Crystal record: AlGaAsSb (Cc)

AlGaAsSb was derived from Al2AsSb (I-42d) by replacing 50% of the Al by Ga in an ordered pattern.

How was it computed?
The geometry is from HSE06 (our DFT code, 420 eV cutoff) under symmetry constraints. Values from r2SCAN (our DFT code) and the machine-learned potential MACE-MPA-0 follow a separate relaxation.

Computing times, on virtual CPUs of a shared AMD EPYC server
Method | k-points | One run
HSE06 (our DFT code) | 4×4×4 | 1.7 min on 2 CPUs
r2SCAN (our DFT code) | 6×6×6 | 2.2 min on 1 CPU
rSCAN (GPAW) | 6×6×6 | not given
TASK (VASP) | 6×6×6 | not given
B3PW91 (VASP) | 4×4×4 | not given
MACE-MPA-0 | n/a | under 1 s on 1 CPU
One run is the wall time to compute the 8-atom cell from scratch, at fixed geometry with those k-points, plus any analysis of its bands, orbitals and charges, which differs between methods. Semilocal runs correct the energies, forces and stresses of HSE06 (our DFT code) for a coarse k-mesh, and a single run's time leaves them out.

Spin-orbit coupling is left out of the properties listed below, though the crystal holds Sb.

Where are the atoms?
{"space_group": "Cc (No. 9)", "abc_angstrom": [8.375, 8.375, 7.233], "angles": [90, 125.32, 90], "sites": [["Ga", "4a", 0.2622, 0.1368, 0.2499], ["Al", "4a", 0.2373, 0.6119, 0.2501], ["As", "4a", 0.125, 0.375, 0], ["Sb", "4a", 0.1254, 0.1248, 0.5]]}

What is known of its stability?
At 0 K, HSE06 finds no imaginary vibration at the zone centre. Its HSE06 energy of mixing from Al2AsSb and Ga2AsSb in the I-42d structure is +3 meV/atom.

What does the calculation predict?
Band gap (eV): HSE06 gives 1.62, r2SCAN gives 1.30
Formation energy (eV/atom): HSE06 gives −0.388, r2SCAN gives −0.377, MACE-MPA-0 gives −0.272
Volume per atom (Å³): HSE06 gives 25.87, r2SCAN gives 25.82, MACE-MPA-0 gives 26.45
Bulk modulus (GPa): MACE-MPA-0 gives 56

WC in the program GPAW disagrees on the band gap, giving 0.81 eV. PBEsol in our DFT code disagrees on the band gap, giving 0.86 eV.